Relaxed structures: HfTiN2

Biaxial strain was applied to HfTiN2 in the (100) plane. Positive strain is tensile. Indices refer to the conventional cell of the ordered crystal (P4/mmm). On the cubic axes of the simpler crystal in which Ti and Hf aren't told apart, (100) is of the type {110}. The atoms and the rest of the lattice relaxed, so that the only stress is the imposed one.

HfTiN2 (P4/mmm), -1% biaxial strain in the (100) plane, relaxed in PBEsol (Quantum ESPRESSO):
{"group": "Pmmm", "cell": {"a": 3.064, "b": 3.115, "c": 4.324}, "sites": [["Hf", "1h", 0.5, 0.5, 0.5], ["N", "1c", 0, 0, 0.5], ["N", "1f", 0.5, 0.5, 0], ["Ti", "1a", 0, 0, 0]]}

HfTiN2 (P4/mmm), -0.5% biaxial strain in the (100) plane, relaxed in PBEsol (Quantum ESPRESSO):
{"group": "Pmmm", "cell": {"a": 3.08, "b": 3.105, "c": 4.346}, "sites": [["Hf", "1h", 0.5, 0.5, 0.5], ["N", "1c", 0, 0, 0.5], ["N", "1f", 0.5, 0.5, 0], ["Ti", "1a", 0, 0, 0]]}

HfTiN2 (P4/mmm), +0.5% biaxial strain in the (100) plane, relaxed in PBEsol (Quantum ESPRESSO):
{"group": "Pmmm", "cell": {"a": 3.086, "b": 3.111, "c": 4.389}, "sites": [["Hf", "1h", 0.5, 0.5, 0.5], ["N", "1c", 0, 0, 0.5], ["N", "1f", 0.5, 0.5, 0], ["Ti", "1a", 0, 0, 0]]}

HfTiN2 (P4/mmm), +1% biaxial strain in the (100) plane, relaxed in PBEsol (Quantum ESPRESSO):
{"group": "Pmmm", "cell": {"a": 3.076, "b": 3.126, "c": 4.411}, "sites": [["Hf", "1h", 0.5, 0.5, 0.5], ["N", "1c", 0, 0, 0.5], ["N", "1f", 0.5, 0.5, 0], ["Ti", "1a", 0, 0, 0]]}

HfTiN2 (P4/mmm), +1% biaxial strain in the (100) plane, other dimensions held, relaxed in PBEsol (Quantum ESPRESSO):
{"group": "Pmmm", "cell": {"a": 3.095, "b": 3.126, "c": 4.411}, "sites": [["Hf", "1h", 0.5, 0.5, 0.5], ["N", "1c", 0, 0, 0.5], ["N", "1f", 0.5, 0.5, 0], ["Ti", "1a", 0, 0, 0]]}
